Relaxed structures: CdHg2Zn2Te5

In CdHg2Zn2Te5, every Cd atom was replaced by Be or Mg. Each began in the structure of CdHg2Zn2Te5, and the atoms and the lattice relaxed within its symmetry.

CdHg2Zn2Te5 (R3m), relaxed in PBEsol (our DFT code):
{"group": "R3m", "cell": {"a": 4.472, "c": 54.947}, "sites": [["Cd", "3a", 0, 0, 0.6988], ["Hg", "3a", 0, 0, 0.1022], ["Hg", "3a", 0, 0, 0.9006], ["Te", "3a", 0, 0, 0.1531], ["Te", "3a", 0, 0, 0.3467], ["Te", "3a", 0, 0, 0.5482], ["Te", "3a", 0, 0, 0.7496], ["Te", "3a", 0, 0, 0.9515], ["Zn", "3a", 0, 0, 0.2988], ["Zn", "3a", 0, 0, 0.5004]]}

CdHg2Zn2Te5 (R3m), relaxed in LDA (SIESTA):
{"group": "R3m", "cell": {"a": 4.405, "c": 54.169}, "sites": [["Cd", "3a", 0, 0, 0.301], ["Hg", "3a", 0, 0, 0.0996], ["Hg", "3a", 0, 0, 0.898], ["Te", "3a", 0, 0, 0.0487], ["Te", "3a", 0, 0, 0.2502], ["Te", "3a", 0, 0, 0.4518], ["Te", "3a", 0, 0, 0.6531], ["Te", "3a", 0, 0, 0.847], ["Zn", "3a", 0, 0, 0.4996], ["Zn", "3a", 0, 0, 0.701]]}

BeHg2Zn2Te5 (R3m), relaxed in r2SCAN (our DFT code):
{"group": "R3m", "cell": {"a": 4.383, "c": 54.157}, "sites": [["Be", "3a", 0, 0, 0.3013], ["Hg", "3a", 0, 0, 0.0972], ["Hg", "3a", 0, 0, 0.9016], ["Te", "3a", 0, 0, 0.0457], ["Te", "3a", 0, 0, 0.2566], ["Te", "3a", 0, 0, 0.4525], ["Te", "3a", 0, 0, 0.6476], ["Te", "3a", 0, 0, 0.85], ["Zn", "3a", 0, 0, 0.5011], ["Zn", "3a", 0, 0, 0.6965]]}

BeHg2Zn2Te5 (R3m), relaxed in PBEsol (our DFT code):
{"group": "R3m", "cell": {"a": 4.347, "c": 53.624}, "sites": [["Be", "3a", 0, 0, 0.6985], ["Hg", "3a", 0, 0, 0.0983], ["Hg", "3a", 0, 0, 0.9027], ["Te", "3a", 0, 0, 0.15], ["Te", "3a", 0, 0, 0.3527], ["Te", "3a", 0, 0, 0.5476], ["Te", "3a", 0, 0, 0.7434], ["Te", "3a", 0, 0, 0.9544], ["Zn", "3a", 0, 0, 0.3036], ["Zn", "3a", 0, 0, 0.4989]]}

MgHg2Zn2Te5 (R3m), relaxed in r2SCAN (our DFT code):
{"group": "R3m", "cell": {"a": 4.496, "c": 55.359}, "sites": [["Hg", "3a", 0, 0, 0.0991], ["Hg", "3a", 0, 0, 0.8981], ["Mg", "3a", 0, 0, 0.3016], ["Te", "3a", 0, 0, 0.0482], ["Te", "3a", 0, 0, 0.2512], ["Te", "3a", 0, 0, 0.4519], ["Te", "3a", 0, 0, 0.6525], ["Te", "3a", 0, 0, 0.8472], ["Zn", "3a", 0, 0, 0.4997], ["Zn", "3a", 0, 0, 0.7005]]}

MgHg2Zn2Te5 (R3m), relaxed in PBEsol (our DFT code):
{"group": "R3m", "cell": {"a": 4.462, "c": 54.908}, "sites": [["Hg", "3a", 0, 0, 0.0993], ["Hg", "3a", 0, 0, 0.8979], ["Mg", "3a", 0, 0, 0.3014], ["Te", "3a", 0, 0, 0.0484], ["Te", "3a", 0, 0, 0.2508], ["Te", "3a", 0, 0, 0.4519], ["Te", "3a", 0, 0, 0.6528], ["Te", "3a", 0, 0, 0.847], ["Zn", "3a", 0, 0, 0.4997], ["Zn", "3a", 0, 0, 0.7008]]}

MgHg2Zn2Te5 (R3m), relaxed in LDA (SIESTA):
{"group": "R3m", "cell": {"a": 4.404, "c": 54.126}, "sites": [["Hg", "3a", 0, 0, 0.1019], ["Hg", "3a", 0, 0, 0.9004], ["Mg", "3a", 0, 0, 0.6988], ["Te", "3a", 0, 0, 0.1529], ["Te", "3a", 0, 0, 0.3472], ["Te", "3a", 0, 0, 0.5482], ["Te", "3a", 0, 0, 0.7496], ["Te", "3a", 0, 0, 0.9514], ["Zn", "3a", 0, 0, 0.2992], ["Zn", "3a", 0, 0, 0.5003]]}

MgHg2Zn2Te5 (R3m), held on the lattice of CdHg2Zn2Te5, relaxed in r2SCAN (our DFT code):
{"group": "R3m", "cell": {"a": 4.509, "c": 55.521}, "sites": [["Hg", "3a", 0, 0, 0.0992], ["Hg", "3a", 0, 0, 0.8981], ["Mg", "3a", 0, 0, 0.3016], ["Te", "3a", 0, 0, 0.0482], ["Te", "3a", 0, 0, 0.2511], ["Te", "3a", 0, 0, 0.4519], ["Te", "3a", 0, 0, 0.6525], ["Te", "3a", 0, 0, 0.8472], ["Zn", "3a", 0, 0, 0.4997], ["Zn", "3a", 0, 0, 0.7005]]}

MgHg2Zn2Te5 (R3m), held on the lattice of CdHg2Zn2Te5, relaxed in PBEsol (our DFT code):
{"group": "R3m", "cell": {"a": 4.472, "c": 54.947}, "sites": [["Hg", "3a", 0, 0, 0.0993], ["Hg", "3a", 0, 0, 0.8979], ["Mg", "3a", 0, 0, 0.3015], ["Te", "3a", 0, 0, 0.0484], ["Te", "3a", 0, 0, 0.2507], ["Te", "3a", 0, 0, 0.4519], ["Te", "3a", 0, 0, 0.6528], ["Te", "3a", 0, 0, 0.847], ["Zn", "3a", 0, 0, 0.4997], ["Zn", "3a", 0, 0, 0.7008]]}
